Relaxed structures: AgAlSnSe4

In AgAlSnSe4, every Se atom was replaced by S or Te. Each began in the structure of AgAlSnSe4, and the atoms and the lattice relaxed within its symmetry.

AgAlSnSe4 (I-4), relaxed in PBEsol+D3(BJ) (VASP):
{"group": "I-4", "cell": {"a": 5.704, "c": 10.679}, "sites": [["Ag", "2a", 0, 0, 0], ["Al", "2d", 0, 0.5, 0.75], ["Se", "8g", 0.2322, 0.7371, 0.3524], ["Sn", "2b", 0, 0, 0.5]]}

AgAlSnSe4 (I-4), relaxed in r2SCAN+D3(BJ)-ATM+SOC (our DFT code):
{"group": "I-4", "cell": {"a": 5.923, "c": 10.716}, "sites": [["Ag", "2a", 0, 0, 0], ["Al", "2d", 0, 0.5, 0.75], ["Se", "8g", 0.2412, 0.7551, 0.3567], ["Sn", "2b", 0, 0, 0.5]]}

AgAlSnS4 (I-4), relaxed in PBEsol+D3(BJ) (VASP):
{"group": "I-4", "cell": {"a": 5.526, "c": 10.08}, "sites": [["Ag", "2a", 0, 0, 0], ["Al", "2d", 0, 0.5, 0.75], ["S", "8g", 0.2395, 0.7501, 0.3547], ["Sn", "2b", 0, 0, 0.5]]}

AgAlSnS4 (I-4), relaxed in r2SCAN+D3(BJ)-ATM+SOC (our DFT code):
{"group": "I-4", "cell": {"a": 5.731, "c": 10.083}, "sites": [["Ag", "2a", 0, 0, 0], ["Al", "2d", 0, 0.5, 0.75], ["S", "8g", 0.2328, 0.247, 0.641], ["Sn", "2b", 0, 0, 0.5]]}

AgAlSnTe4 (I-4), relaxed in PBEsol+D3(BJ) (VASP):
{"group": "I-4", "cell": {"a": 6.038, "c": 11.664}, "sites": [["Ag", "2a", 0, 0, 0], ["Al", "2d", 0, 0.5, 0.75], ["Sn", "2b", 0, 0, 0.5], ["Te", "8g", 0.223, 0.2706, 0.1464]]}

AgAlSnTe4 (I-4), relaxed in r2SCAN+D3(BJ)-ATM+SOC (our DFT code):
{"group": "I-4", "cell": {"a": 6.269, "c": 11.845}, "sites": [["Ag", "2a", 0, 0, 0], ["Al", "2d", 0, 0.5, 0.75], ["Sn", "2b", 0, 0, 0.5], ["Te", "8g", 0.2394, 0.7406, 0.358]]}

AgAlSnS4 (I-4), held on the lattice of AgAlSnSe4, relaxed in r2SCAN (our DFT code):
{"group": "I-4", "cell": {"a": 5.982, "c": 10.739}, "sites": [["Ag", "2a", 0, 0, 0], ["Al", "2d", 0, 0.5, 0.75], ["S", "8g", 0.2109, 0.26, 0.6319], ["Sn", "2b", 0, 0, 0.5]]}

AgAlSnS4 (I-4), held on the lattice of AgAlSnSe4, relaxed in PBEsol (our DFT code):
{"group": "I-4", "cell": {"a": 5.841, "c": 10.753}, "sites": [["Ag", "2a", 0, 0, 0], ["Al", "2d", 0, 0.5, 0.75], ["S", "8g", 0.2232, 0.2587, 0.633], ["Sn", "2b", 0, 0, 0.5]]}

AgAlSnS4 (I-4), held on the lattice of AgAlSnSe4, relaxed in PBEsol+D3(BJ) (VASP):
{"group": "I-4", "cell": {"a": 5.705, "c": 10.676}, "sites": [["Ag", "2a", 0, 0, 0], ["Al", "2d", 0, 0.5, 0.75], ["S", "8g", 0.2327, 0.2525, 0.6367], ["Sn", "2b", 0, 0, 0.5]]}

AgAlSnS4 (I-4), held on the lattice of AgAlSnSe4, relaxed in r2SCAN+D3(BJ)-ATM+SOC (our DFT code):
{"group": "I-4", "cell": {"a": 5.923, "c": 10.716}, "sites": [["Ag", "2a", 0, 0, 0], ["Al", "2d", 0, 0.5, 0.75], ["S", "8g", 0.2148, 0.258, 0.6331], ["Sn", "2b", 0, 0, 0.5]]}
